Hg3ZnSe2Te2 (Amm2)

Hg3ZnSe2Te2 was derived from Cd3ZnSe2Te2 (Amm2; itself made from CdTe by substitution) by replacing Cd by Hg.

The geometry is from r2SCAN (our DFT code, 500 eV cutoff) under symmetry constraints. Single-point runs followed with the hybrid HSE06 (VASP). Values from PBEsol (our DFT code) and the machine-learned potential PET-OMAD-S follow a separate relaxation.

Computing times, on virtual CPUs of a shared AMD EPYC server
Method | k-points | One run
r2SCAN (our DFT code) | 6×4×4 | 95 s on 1 CPU
PBEsol (our DFT code) | 6×4×4 | 52 s on 1 CPU
r2SCAN+rVV10 (our DFT code) | 6×4×4 | 41 s on 1 CPU
MN15-L (VASP) | 6×4×4 | not given
HSE06 (VASP) | 3×2×2 | not given
HISS (our DFT code) | 4×2×2 | 95 s on 1 CPU
PET-OMAD-S | n/a | under 1 s on 1 CPU
One run is the wall time to compute the 8-atom cell from scratch, at fixed geometry with those k-points, plus any analysis of its bands, orbitals and charges, which differs between methods. Semilocal runs correct the energies, forces and stresses of HISS (our DFT code) for a coarse k-mesh, and a single run's time leaves them out.

Spin-orbit coupling is left out of the properties listed below, though the crystal holds Hg and Te.

The crystal is orthorhombic (Amm2). Its primitive cell in POSCAR format:
Hg3ZnSe2Te2
1.0
4.4057 0 0
0 4.4489 6.2528
0 -4.4489 6.2528
Zn Se Hg Te
1 2 3 2
Direct
0.5 0.9911 0.9911
0 0.3737 0.3737
0 0.8869 0.8869
0 0.5129 0.0041
0 0.0041 0.5129
0.5 0.4948 0.4948
0.5 0.8795 0.357
0.5 0.357 0.8795

Zn has 2 Se at 2.56 and 2 Te at 2.65 Å; Hg has 2 Se at 2.67 to 2.71 and 2 Te at 2.79 to 2.82 Å.

Property | r2SCAN | HSE06 | PBEsol | PET-OMAD-S
Band gap (eV) | 0.00 | 0.20 | 0.00 | n/a
Formation energy (eV/atom) | −0.313 | n/a | −0.237 | −0.233
Volume per atom (Å³) | 30.64 | n/a | 29.88 | 29.94
Bulk modulus (GPa) | n/a | n/a | 48 | 47
Shear modulus (GPa) | n/a | n/a | 15 | 14
Debye temperature from elasticity (K) | n/a | n/a | 155 | 149

It has no band gap in r2SCAN. The hybrid HISS in our DFT code disagrees on the band gap, giving 0.58 eV.

At 0 K, r2SCAN finds no imaginary vibration at the zone centre.